Relaxed structures: Cs2InCrBr6

In Cs2InCrBr6, every Br atom was replaced by Cl or I. Each began in the structure of Cs2InCrBr6, and the atoms and the lattice relaxed within its symmetry.

Cs2InCrBr6 (Fm-3m), spin-polarized, not the ground state, relaxed in PBEsol (our DFT code):
{"group": "Fm-3m", "cell": {"a": 11.003}, "sites": [["Br", "24e", 0, 0, 0.2724], ["Cr", "4b", 0, 0, 0.5], ["Cs", "8c", 0.25, 0.25, 0.25], ["In", "4a", 0, 0, 0]]}

Cs2InCrBr6 (Fm-3m), spin-polarized, not the ground state, relaxed in r2SCAN (our DFT code):
{"group": "Fm-3m", "cell": {"a": 11.185}, "sites": [["Br", "24e", 0, 0, 0.2729], ["Cr", "4b", 0, 0, 0.5], ["Cs", "8c", 0.25, 0.25, 0.25], ["In", "4a", 0, 0, 0]]}

Cs2InCrBr6 (Fm-3m), spin-polarized, not the ground state, relaxed in LDA (GPAW):
{"group": "Fm-3m", "cell": {"a": 10.784}, "sites": [["Br", "24e", 0, 0, 0.2707], ["Cr", "4b", 0, 0, 0.5], ["Cs", "8c", 0.25, 0.25, 0.25], ["In", "4a", 0, 0, 0]]}

Cs2InCrBr6 (Fm-3m), spin-polarized, not the ground state, relaxed in r2SCAN50 (VASP):
{"group": "Fm-3m", "cell": {"a": 11.206}, "sites": [["Br", "24e", 0, 0, 0.2757], ["Cr", "4b", 0, 0, 0.5], ["Cs", "8c", 0.25, 0.25, 0.25], ["In", "4a", 0, 0, 0]]}

Cs2InCrCl6 (Fm-3m), spin-polarized, not the ground state, relaxed in PBEsol (our DFT code):
{"group": "Fm-3m", "cell": {"a": 10.499}, "sites": [["Cl", "24e", 0, 0, 0.2766], ["Cr", "4b", 0, 0, 0.5], ["Cs", "8c", 0.25, 0.25, 0.25], ["In", "4a", 0, 0, 0]]}

Cs2InCrCl6 (Fm-3m), spin-polarized, not the ground state, relaxed in r2SCAN (our DFT code):
{"group": "Fm-3m", "cell": {"a": 10.66}, "sites": [["Cl", "24e", 0, 0, 0.2773], ["Cr", "4b", 0, 0, 0.5], ["Cs", "8c", 0.25, 0.25, 0.25], ["In", "4a", 0, 0, 0]]}

Cs2InCrCl6 (Fm-3m), spin-polarized, not the ground state, relaxed in LDA (GPAW):
{"group": "Fm-3m", "cell": {"a": 10.266}, "sites": [["Cl", "24e", 0, 0, 0.2744], ["Cr", "4b", 0, 0, 0.5], ["Cs", "8c", 0.25, 0.25, 0.25], ["In", "4a", 0, 0, 0]]}

Cs2InCrCl6 (Fm-3m), spin-polarized, not the ground state, relaxed in r2SCAN50 (VASP):
{"group": "Fm-3m", "cell": {"a": 10.693}, "sites": [["Cl", "24e", 0, 0, 0.2798], ["Cr", "4b", 0, 0, 0.5], ["Cs", "8c", 0.25, 0.25, 0.25], ["In", "4a", 0, 0, 0]]}

Cs2InCrI6 (Fm-3m), spin-polarized, not the ground state, relaxed in HSE06 (our DFT code):
{"group": "Fm-3m", "cell": {"a": 12.089}, "sites": [["Cr", "4b", 0, 0, 0.5], ["Cs", "8c", 0.25, 0.25, 0.25], ["I", "24e", 0, 0, 0.2714], ["In", "4a", 0, 0, 0]]}

Cs2InCrI6 (Fm-3m), spin-polarized, not the ground state, relaxed in PBEsol (our DFT code):
{"group": "Fm-3m", "cell": {"a": 11.755}, "sites": [["Cr", "4b", 0, 0, 0.5], ["Cs", "8c", 0.25, 0.25, 0.25], ["I", "24e", 0, 0, 0.2686], ["In", "4a", 0, 0, 0]]}

Cs2InCrI6 (Fm-3m), spin-polarized, not the ground state, relaxed in LDA (GPAW):
{"group": "Fm-3m", "cell": {"a": 11.544}, "sites": [["Cr", "4b", 0, 0, 0.5], ["Cs", "8c", 0.25, 0.25, 0.25], ["I", "24e", 0, 0, 0.2672], ["In", "4a", 0, 0, 0]]}

Cs2InCrI6 (Fm-3m), spin-polarized, not the ground state, relaxed in r2SCAN50 (VASP):
{"group": "Fm-3m", "cell": {"a": 12.012}, "sites": [["Cr", "4b", 0, 0, 0.5], ["Cs", "8c", 0.25, 0.25, 0.25], ["I", "24e", 0, 0, 0.271], ["In", "4a", 0, 0, 0]]}

Cs2InCrCl6 (Fm-3m), held on the lattice of Cs2InCrBr6, spin-polarized, relaxed in HSE06 (our DFT code):
{"group": "Fm-3m", "cell": {"a": 11.305}, "sites": [["Cl", "24e", 0, 0, 0.288], ["Cr", "4b", 0, 0, 0.5], ["Cs", "8c", 0.25, 0.25, 0.25], ["In", "4a", 0, 0, 0]]}

Cs2InCrCl6 (Fm-3m), held on the lattice of Cs2InCrBr6, spin-polarized, relaxed in PBEsol (our DFT code):
{"group": "Fm-3m", "cell": {"a": 11.003}, "sites": [["Cl", "24e", 0, 0, 0.2842], ["Cr", "4b", 0, 0, 0.5], ["Cs", "8c", 0.25, 0.25, 0.25], ["In", "4a", 0, 0, 0]]}

Cs2InCrCl6 (Fm-3m), held on the lattice of Cs2InCrBr6, spin-polarized, relaxed in r2SCAN (our DFT code):
{"group": "Fm-3m", "cell": {"a": 11.186}, "sites": [["Cl", "24e", 0, 0, 0.2851], ["Cr", "4b", 0, 0, 0.5], ["Cs", "8c", 0.25, 0.25, 0.25], ["In", "4a", 0, 0, 0]]}

Cs2InCrCl6 (Fm-3m), held on the lattice of Cs2InCrBr6, spin-polarized, relaxed in LDA (GPAW):
{"group": "Fm-3m", "cell": {"a": 10.785}, "sites": [["Cl", "24e", 0, 0, 0.2822], ["Cr", "4b", 0, 0, 0.5], ["Cs", "8c", 0.25, 0.25, 0.25], ["In", "4a", 0, 0, 0]]}

Cs2InCrCl6 (Fm-3m), held on the lattice of Cs2InCrBr6, spin-polarized, relaxed in r2SCAN50 (VASP):
{"group": "Fm-3m", "cell": {"a": 11.205}, "sites": [["Cl", "24e", 0, 0, 0.2872], ["Cr", "4b", 0, 0, 0.5], ["Cs", "8c", 0.25, 0.25, 0.25], ["In", "4a", 0, 0, 0]]}
